Relaxed structures: MgSc2Ir

Films of MgSc2Ir with (110) faces were cut to different thicknesses. Each has the bulk's composition, and bare surfaces. Indices refer to the conventional cell of the ordered crystal (P4/mmm). The in-plane lattice was held at the bulk's, and all atoms relaxed.

MgSc2Ir (P4/mmm), relaxed in r2SCAN:
{"group": "P4/mmm", "cell": {"a": 3.13, "c": 8.347}, "sites": [["Ir", "1d", 0.5, 0.5, 0.5], ["Mg", "1c", 0.5, 0.5, 0], ["Sc", "2g", 0, 0, 0.3009]]}

MgSc2Ir (P4/mmm), relaxed in r2SCAN+SOC:
{"group": "P4/mmm", "cell": {"a": 3.126, "c": 8.371}, "sites": [["Ir", "1d", 0.5, 0.5, 0.5], ["Mg", "1c", 0.5, 0.5, 0], ["Sc", "2g", 0, 0, 0.3011]]}

The (110) surface of MgSc2Ir (P4/mmm), 4.4 Å film, relaxed in r2SCAN:
8
Lattice="8.3467 0 0 0 4.4269 0 0 0 15.1954" pbc="T T F"
Sc 2.645 2.213 6.421
Sc 5.701 2.213 6.421
Mg 0 0 6.635
Ir 4.173 0 6.63
Mg 0 2.213 8.561
Ir 4.173 2.213 8.565
Sc 2.645 0 8.775
Sc 5.701 0 8.775

The (110) surface of MgSc2Ir (P4/mmm), 4.4 Å film, relaxed in PBEsol:
8
Lattice="8.2786 0 0 0 4.3903 0 0 0 15.1954" pbc="T T F"
Sc 2.618 2.195 6.425
Sc 5.66 2.195 6.425
Mg 0 0 6.62
Ir 4.139 0 6.642
Mg 0 2.195 8.575
Ir 4.139 2.195 8.553
Sc 2.618 0 8.771
Sc 5.66 0 8.771

The (110) surface of MgSc2Ir (P4/mmm), 4.4 Å film, relaxed in r2SCAN+SOC:
8
Lattice="8.3716 0 0 0 4.4211 0 0 0 15.1954" pbc="T T F"
Sc 2.661 2.211 6.413
Sc 5.71 2.211 6.413
Mg 0 0 6.627
Ir 4.186 0 6.634
Mg 0 2.211 8.569
Ir 4.186 2.211 8.562
Sc 2.661 0 8.782
Sc 5.71 0 8.782

The (110) surface of MgSc2Ir (P4/mmm), 8.8 Å film, relaxed in r2SCAN:
16
Lattice="8.3467 0 0 0 4.4269 0 0 0 19.5862" pbc="T T F"
Sc 2.687 2.213 6.266
Sc 5.659 2.213 6.266
Mg 0 0 6.557
Ir 4.173 0 6.578
Sc 2.566 0 8.639
Sc 5.781 0 8.639
Mg 0 2.213 8.677
Ir 4.173 2.213 8.662
Mg 0 0 10.909
Ir 4.173 0 10.924
Sc 2.566 2.213 10.947
Sc 5.781 2.213 10.947
Mg 0 2.213 13.029
Ir 4.173 2.213 13.009
Sc 2.687 0 13.321
Sc 5.659 0 13.321

The (110) surface of MgSc2Ir (P4/mmm), 8.8 Å film, relaxed in PBEsol:
16
Lattice="8.2786 0 0 0 4.3903 0 0 0 19.5862" pbc="T T F"
Sc 2.656 2.195 6.306
Sc 5.623 2.195 6.306
Mg 0 0 6.547
Ir 4.139 0 6.612
Sc 2.528 0 8.65
Sc 5.75 0 8.65
Mg 0 2.195 8.674
Ir 4.139 2.195 8.674
Mg 0 0 10.912
Ir 4.139 0 10.912
Sc 2.528 2.195 10.936
Sc 5.75 2.195 10.936
Mg 0 2.195 13.039
Ir 4.139 2.195 12.975
Sc 2.656 0 13.28
Sc 5.623 0 13.28

The (110) surface of MgSc2Ir (P4/mmm), 8.8 Å film, relaxed in r2SCAN+SOC:
16
Lattice="8.3716 0 0 0 4.4211 0 0 0 19.5862" pbc="T T F"
Sc 2.697 2.211 6.27
Sc 5.675 2.211 6.27
Mg 0 0 6.552
Ir 4.186 0 6.588
Sc 2.569 0 8.641
Sc 5.802 0 8.641
Mg 0 2.211 8.673
Ir 4.186 2.211 8.667
Mg 0 0 10.913
Ir 4.186 0 10.919
Sc 2.569 2.211 10.946
Sc 5.802 2.211 10.946
Mg 0 2.211 13.034
Ir 4.186 2.211 12.998
Sc 2.697 0 13.317
Sc 5.675 0 13.317

The (110) surface of MgSc2Ir (P4/mmm), 13.2 Å film, relaxed in r2SCAN:
24
Lattice="8.3467 0 0 0 4.4269 0 0 0 23.977" pbc="T T F"
Sc 2.694 2.213 6.212
Sc 5.653 2.213 6.212
Mg 0 0 6.484
Ir 4.173 0 6.542
Sc 2.554 0 8.58
Sc 5.793 0 8.58
Mg 0 2.213 8.591
Ir 4.173 2.213 8.648
Mg 0 0 10.861
Ir 4.173 0 10.889
Sc 2.543 2.213 10.861
Sc 5.804 2.213 10.861
Sc 2.543 0 13.117
Sc 5.804 0 13.117
Mg 0 2.213 13.116
Ir 4.173 2.213 13.088
Ir 4.173 0 15.329
Mg 0 0 15.386
Sc 2.554 2.213 15.397
Sc 5.793 2.213 15.397
Ir 4.173 2.213 17.435
Mg 0 2.213 17.493
Sc 2.694 0 17.765
Sc 5.653 0 17.765

The (110) surface of MgSc2Ir (P4/mmm), 13.2 Å film, relaxed in PBEsol:
24
Lattice="8.2786 0 0 0 4.3903 0 0 0 23.977" pbc="T T F"
Sc 2.662 2.195 6.268
Sc 5.616 2.195 6.268
Mg 0 0 6.497
Ir 4.139 0 6.591
Sc 2.518 0 8.609
Sc 5.761 0 8.609
Mg 0 2.195 8.613
Ir 4.139 2.195 8.675
Mg 0 0 10.87
Ir 4.139 0 10.898
Sc 2.514 2.195 10.87
Sc 5.764 2.195 10.87
Sc 2.514 0 13.107
Sc 5.764 0 13.107
Mg 0 2.195 13.107
Ir 4.139 2.195 13.08
Ir 4.139 0 15.302
Mg 0 0 15.364
Sc 2.518 2.195 15.368
Sc 5.761 2.195 15.368
Ir 4.139 2.195 17.386
Mg 0 2.195 17.48
Sc 2.662 0 17.709
Sc 5.616 0 17.709

The (110) surface of MgSc2Ir (P4/mmm), 13.2 Å film, relaxed in r2SCAN+SOC:
24
Lattice="8.3716 0 0 0 4.4211 0 0 0 23.977" pbc="T T F"
Sc 2.703 2.211 6.219
Sc 5.668 2.211 6.219
Mg 0 0 6.485
Ir 4.186 0 6.556
Sc 2.558 0 8.586
Sc 5.814 0 8.586
Mg 0 2.211 8.594
Ir 4.186 2.211 8.656
Mg 0 0 10.863
Ir 4.186 0 10.891
Sc 2.551 2.211 10.863
Sc 5.821 2.211 10.863
Sc 2.551 0 13.114
Sc 5.821 0 13.114
Mg 0 2.211 13.114
Ir 4.186 2.211 13.086
Ir 4.186 0 15.321
Mg 0 0 15.383
Sc 2.558 2.211 15.391
Sc 5.814 2.211 15.391
Ir 4.186 2.211 17.421
Mg 0 2.211 17.492
Sc 2.703 0 17.758
Sc 5.668 0 17.758

The (110) surface of MgSc2Ir (P4/mmm), 17.6 Å film, relaxed in r2SCAN:
32
Lattice="8.3467 0 0 0 4.4269 0 0 0 28.3678" pbc="T T F"
Sc 2.694 2.213 6.191
Sc 5.653 2.213 6.191
Mg 0 0 6.465
Ir 4.173 0 6.519
Sc 2.552 0 8.552
Sc 5.794 0 8.552
Mg 0 2.213 8.559
Ir 4.173 2.213 8.629
Mg 0 0 10.81
Sc 2.538 2.213 10.825
Sc 5.808 2.213 10.825
Ir 4.173 0 10.874
Mg 0 2.213 13.05
Sc 2.521 0 13.066
Sc 5.825 0 13.066
Ir 4.173 2.213 13.081
Mg 0 0 15.318
Ir 4.173 0 15.287
Sc 2.521 2.213 15.302
Sc 5.825 2.213 15.302
Sc 2.538 0 17.543
Sc 5.808 0 17.543
Ir 4.173 2.213 17.494
Mg 0 2.213 17.558
Ir 4.173 0 19.739
Mg 0 0 19.808
Sc 2.552 2.213 19.816
Sc 5.794 2.213 19.816
Ir 4.173 2.213 21.849
Mg 0 2.213 21.903
Sc 2.694 0 22.177
Sc 5.653 0 22.177

The (110) surface of MgSc2Ir (P4/mmm), 17.6 Å film, relaxed in PBEsol:
32
Lattice="8.2786 0 0 0 4.3903 0 0 0 28.3678" pbc="T T F"
Sc 2.663 2.195 6.265
Sc 5.615 2.195 6.265
Mg 0 0 6.5
Ir 4.139 0 6.586
Sc 2.517 0 8.601
Sc 5.762 0 8.601
Mg 0 2.195 8.603
Ir 4.139 2.195 8.672
Mg 0 0 10.841
Ir 4.139 0 10.897
Sc 2.51 2.195 10.853
Sc 5.769 2.195 10.853
Sc 2.494 0 13.074
Sc 5.785 0 13.074
Mg 0 2.195 13.062
Ir 4.139 2.195 13.088
Mg 0 0 15.306
Ir 4.139 0 15.28
Sc 2.494 2.195 15.294
Sc 5.785 2.195 15.294
Sc 2.51 0 17.515
Sc 5.769 0 17.515
Mg 0 2.195 17.527
Ir 4.139 2.195 17.471
Ir 4.139 0 19.696
Mg 0 0 19.765
Sc 2.517 2.195 19.767
Sc 5.762 2.195 19.767
Ir 4.139 2.195 21.782
Mg 0 2.195 21.868
Sc 2.663 0 22.103
Sc 5.615 0 22.103

The (110) surface of MgSc2Ir (P4/mmm), 17.6 Å film, relaxed in r2SCAN+SOC:
32
Lattice="8.3716 0 0 0 4.4211 0 0 0 28.3678" pbc="T T F"
Sc 2.704 2.211 6.202
Sc 5.668 2.211 6.202
Mg 0 0 6.475
Ir 4.186 0 6.538
Sc 2.557 0 8.563
Sc 5.814 0 8.563
Mg 0 2.211 8.569
Ir 4.186 2.211 8.641
Mg 0 0 10.818
Sc 2.547 2.211 10.832
Sc 5.825 2.211 10.832
Ir 4.186 0 10.88
Sc 2.53 0 13.068
Sc 5.841 0 13.068
Mg 0 2.211 13.053
Ir 4.186 2.211 13.083
Mg 0 0 15.315
Ir 4.186 0 15.285
Sc 2.53 2.211 15.3
Sc 5.841 2.211 15.3
Sc 2.547 0 17.536
Sc 5.825 0 17.536
Ir 4.186 2.211 17.488
Mg 0 2.211 17.55
Ir 4.186 0 19.727
Mg 0 0 19.799
Sc 2.557 2.211 19.805
Sc 5.814 2.211 19.805
Ir 4.186 2.211 21.83
Mg 0 2.211 21.893
Sc 2.704 0 22.166
Sc 5.668 0 22.166
